Orthorhombic Hf3ZrN4 from first principles

This crystal was derived from Hf3TiN4 (Pmm2; itself made from HfN by substitution) by replacing Ti by Zr.

Our DFT code relaxed the cell in r2SCAN, with our DFT code's soft PAW datasets, plane waves to 500 eV, Gaussian smearing of 0.1 eV. A copy was also relaxed with PBEsol (our DFT code).

Computing times, on virtual CPUs of a shared AMD EPYC server
Method | k-points | One run
r2SCAN (our DFT code) | 12×7×7 | 2.1 min on 1 CPU
PBEsol (our DFT code) | 12×7×7 | 69 s on 1 CPU
r2SCAN+rVV10 (VASP) | 12×7×7 | not given
OFR2 (VASP) | 12×7×7 | not given
HSE06 (our DFT code) | 10×6×6 | 1.7 min on 6 CPUs
HSE03+SOC (our DFT code) | 10×6×6 | 5.2 min on 16 CPUs
One run is the wall time to compute the 8-atom cell from scratch, at fixed geometry with those k-points, plus any analysis of its bands, orbitals and charges, which differs between methods.

The resistivity is only the part that phonons cause in a perfect, ordered crystal, by the Boltzmann equation with harmonic phonons and no thermal expansion. In tests, half of 74 compounds measured 1.1 to 2 times r2SCAN's value, or 1.2 to 2.1 times PBEsol's, in part from their defects. A quarter measured more, carbides often several times as much, and a few about a third less than was computed. Spin-orbit coupling is left out, and can matter with Hf: in tests with Ta, W, Re, Ir and Pt, leaving it out put the resistivity 4 to 36% low. The mean over directions is the inverse of the mean conductivity, and is near a polycrystal's value.

The crystal is orthorhombic (Pmm2). Its primitive cell in extended XYZ format, in Å:
8
Lattice="3.1534 0 0 0 5.4442 0 0 0 5.4635" pbc="T T T"
N 0 4.07 5.446
N 0 1.374 5.446
N 1.577 4.075 2.749
N 1.577 1.37 2.749
Zr 1.577 0 0.91
Hf 0 2.722 1.818
Hf 1.577 2.722 4.556
Hf 0 0 3.643

Property | Method and value
Formation energy (eV/atom) | r2SCAN gives −1.874, PBEsol gives −1.859
Volume per atom (Å³) | r2SCAN gives 11.72, PBEsol gives 11.51
Resistivity from phonons at 300 K (mean over directions), in μΩ cm | r2SCAN gives 19.5, PBEsol gives 15.0
Bulk modulus (GPa) | PBEsol gives 275

It has no band gap in r2SCAN, and the states at the Fermi level are mainly Hf d and Zr d. It has none in HSE06 or HSE03+SOC either.

At 0 K, r2SCAN finds no imaginary vibration in a supercell of 128 atoms.